Relaxed structures: FeNi5

Films of FeNi5 with (110) faces were cut to different thicknesses. Each has the bulk's composition, and bare surfaces. Indices refer to the conventional cell of the ordered crystal (P4/mmm). On the cubic axes of the simpler crystal in which Fe and Ni aren't told apart, (110) is of the type {100}. The in-plane lattice was held at the bulk's, and all atoms relaxed.

FeNi5 (P4/mmm), spin-polarized, relaxed in r2SCAN:
{"group": "P4/mmm", "cell": {"a": 2.476, "c": 10.504}, "sites": [["Fe", "1a", 0, 0, 0], ["Ni", "1d", 0.5, 0.5, 0.5], ["Ni", "2g", 0, 0, 0.3366], ["Ni", "2h", 0.5, 0.5, 0.1707]]}

FeNi5 (P4/mmm), spin-polarized, relaxed in r2SCAN+rVV10:
{"group": "P4/mmm", "cell": {"a": 2.467, "c": 10.462}, "sites": [["Fe", "1a", 0, 0, 0], ["Ni", "1d", 0.5, 0.5, 0.5], ["Ni", "2g", 0, 0, 0.3366], ["Ni", "2h", 0.5, 0.5, 0.1707]]}

The (110) surface of FeNi5 (P4/mmm), 3.5 Å film, spin-polarized, relaxed in r2SCAN:
12
Lattice="10.5035 0 0 0 3.5012 0 0 0 14.7356" pbc="T T F"
Fe 0 1.751 6.313
Ni 1.646 0 6.577
Ni 5.252 0 6.616
Ni 8.858 0 6.577
Ni 3.431 1.751 6.586
Ni 7.072 1.751 6.586
Ni 3.431 0 8.15
Ni 7.072 0 8.15
Ni 5.252 1.751 8.12
Ni 1.646 1.751 8.159
Ni 8.858 1.751 8.159
Fe 0 0 8.423

The (110) surface of FeNi5 (P4/mmm), 3.5 Å film, spin-polarized, relaxed in PBEsol:
12
Lattice="10.4617 0 0 0 3.4713 0 0 0 14.7356" pbc="T T F"
Fe 0 1.736 6.459
Ni 1.721 0 6.574
Ni 5.231 0 6.577
Ni 8.74 0 6.574
Ni 3.477 1.736 6.565
Ni 6.984 1.736 6.565
Ni 3.477 0 8.171
Ni 6.984 0 8.171
Ni 1.721 1.736 8.161
Ni 5.231 1.736 8.159
Ni 8.74 1.736 8.161
Fe 0 0 8.277

The (110) surface of FeNi5 (P4/mmm), 3.5 Å film, spin-polarized, relaxed in r2SCAN+rVV10:
12
Lattice="10.4626 0 0 0 3.4893 0 0 0 14.7356" pbc="T T F"
Fe 0 1.745 6.312
Ni 1.643 0 6.576
Ni 5.231 0 6.612
Ni 8.819 0 6.576
Ni 3.421 1.745 6.583
Ni 7.042 1.745 6.583
Ni 5.231 1.745 8.124
Ni 3.421 0 8.153
Ni 7.042 0 8.153
Ni 1.643 1.745 8.16
Ni 8.819 1.745 8.16
Fe 0 0 8.423

The (110) surface of FeNi5 (P4/mmm), 5.2 Å film, spin-polarized, relaxed in r2SCAN:
18
Lattice="10.5035 0 0 0 3.5012 0 0 0 16.4713" pbc="T T F"
Fe 0 1.751 6.382
Ni 1.762 0 6.553
Ni 5.252 0 6.564
Ni 8.741 0 6.553
Ni 3.498 1.751 6.553
Ni 7.006 1.751 6.553
Fe 0 0 8.236
Ni 3.51 0 8.236
Ni 6.994 0 8.236
Ni 1.759 1.751 8.236
Ni 5.252 1.751 8.236
Ni 8.745 1.751 8.236
Ni 1.762 0 9.918
Ni 5.252 0 9.907
Ni 8.741 0 9.918
Ni 3.498 1.751 9.919
Ni 7.006 1.751 9.919
Fe 0 1.751 10.089

The (110) surface of FeNi5 (P4/mmm), 5.2 Å film, spin-polarized, relaxed in PBEsol:
18
Lattice="10.4617 0 0 0 3.4713 0 0 0 16.4713" pbc="T T F"
Fe 0 1.736 6.449
Ni 1.752 0 6.561
Ni 5.231 0 6.566
Ni 8.71 0 6.561
Ni 3.493 1.736 6.556
Ni 6.969 1.736 6.556
Fe 0 0 8.236
Ni 3.489 0 8.236
Ni 6.973 0 8.236
Ni 1.727 1.736 8.236
Ni 5.231 1.736 8.236
Ni 8.735 1.736 8.236
Ni 1.752 0 9.911
Ni 5.231 0 9.905
Ni 8.71 0 9.911
Ni 3.493 1.736 9.916
Ni 6.969 1.736 9.916
Fe 0 1.736 10.022

The (110) surface of FeNi5 (P4/mmm), 5.2 Å film, spin-polarized, relaxed in r2SCAN+rVV10:
18
Lattice="10.4626 0 0 0 3.4893 0 0 0 16.4713" pbc="T T F"
Fe 0 1.745 6.38
Ni 1.757 0 6.553
Ni 5.231 0 6.561
Ni 8.706 0 6.553
Ni 3.485 1.745 6.552
Ni 6.978 1.745 6.552
Fe 0 0 8.236
Ni 3.497 0 8.236
Ni 6.965 0 8.236
Ni 1.752 1.745 8.236
Ni 5.231 1.745 8.236
Ni 8.71 1.745 8.236
Ni 1.757 0 9.919
Ni 5.231 0 9.91
Ni 8.706 0 9.919
Ni 3.485 1.745 9.919
Ni 6.978 1.745 9.919
Fe 0 1.745 10.092

The (110) surface of FeNi5 (P4/mmm), 6.9 Å film, spin-polarized, relaxed in r2SCAN:
24
Lattice="10.5035 0 0 0 3.5012 0 0 0 18.2069" pbc="T T F"
Fe 0 1.751 6.353
Ni 1.758 0 6.547
Ni 8.745 0 6.547
Ni 3.502 1.751 6.541
Ni 7.002 1.751 6.541
Ni 5.252 0 6.561
Fe 0 0 8.216
Ni 3.516 0 8.211
Ni 6.988 0 8.211
Ni 1.76 1.751 8.203
Ni 5.252 1.751 8.209
Ni 8.744 1.751 8.203
Ni 1.76 0 10.004
Ni 5.252 0 9.998
Ni 8.744 0 10.004
Fe 0 1.751 9.991
Ni 3.516 1.751 9.996
Ni 6.988 1.751 9.996
Ni 5.252 1.751 11.646
Ni 3.502 0 11.666
Ni 7.002 0 11.666
Ni 1.758 1.751 11.659
Ni 8.745 1.751 11.659
Fe 0 0 11.854

The (110) surface of FeNi5 (P4/mmm), 6.9 Å film, spin-polarized, relaxed in PBEsol:
24
Lattice="10.4617 0 0 0 3.4713 0 0 0 18.2069" pbc="T T F"
Fe 0 1.736 6.463
Ni 1.764 0 6.574
Ni 5.231 0 6.57
Ni 8.698 0 6.574
Ni 3.499 1.736 6.557
Ni 6.963 1.736 6.557
Fe 0 0 8.22
Ni 3.502 0 8.23
Ni 6.96 0 8.23
Ni 1.738 1.736 8.224
Ni 5.231 1.736 8.227
Ni 8.724 1.736 8.224
Ni 1.738 0 9.983
Ni 5.231 0 9.98
Ni 8.724 0 9.983
Fe 0 1.736 9.987
Ni 3.502 1.736 9.977
Ni 6.96 1.736 9.977
Ni 3.499 0 11.65
Ni 6.963 0 11.65
Ni 1.764 1.736 11.633
Ni 5.231 1.736 11.637
Ni 8.698 1.736 11.633
Fe 0 0 11.744

The (110) surface of FeNi5 (P4/mmm), 6.9 Å film, spin-polarized, relaxed in r2SCAN+rVV10:
24
Lattice="10.4626 0 0 0 3.4893 0 0 0 18.2069" pbc="T T F"
Fe 0 1.745 6.351
Ni 1.753 0 6.549
Ni 8.71 0 6.549
Ni 3.489 1.745 6.543
Ni 6.974 1.745 6.543
Ni 5.231 0 6.563
Fe 0 0 8.216
Ni 3.502 0 8.214
Ni 6.961 0 8.214
Ni 1.753 1.745 8.206
Ni 5.231 1.745 8.212
Ni 8.71 1.745 8.206
Ni 1.753 0 10.001
Ni 5.231 0 9.995
Ni 8.71 0 10.001
Fe 0 1.745 9.991
Ni 3.502 1.745 9.993
Ni 6.961 1.745 9.993
Ni 5.231 1.745 11.644
Ni 3.489 0 11.664
Ni 6.974 0 11.664
Ni 1.753 1.745 11.657
Ni 8.71 1.745 11.657
Fe 0 0 11.856
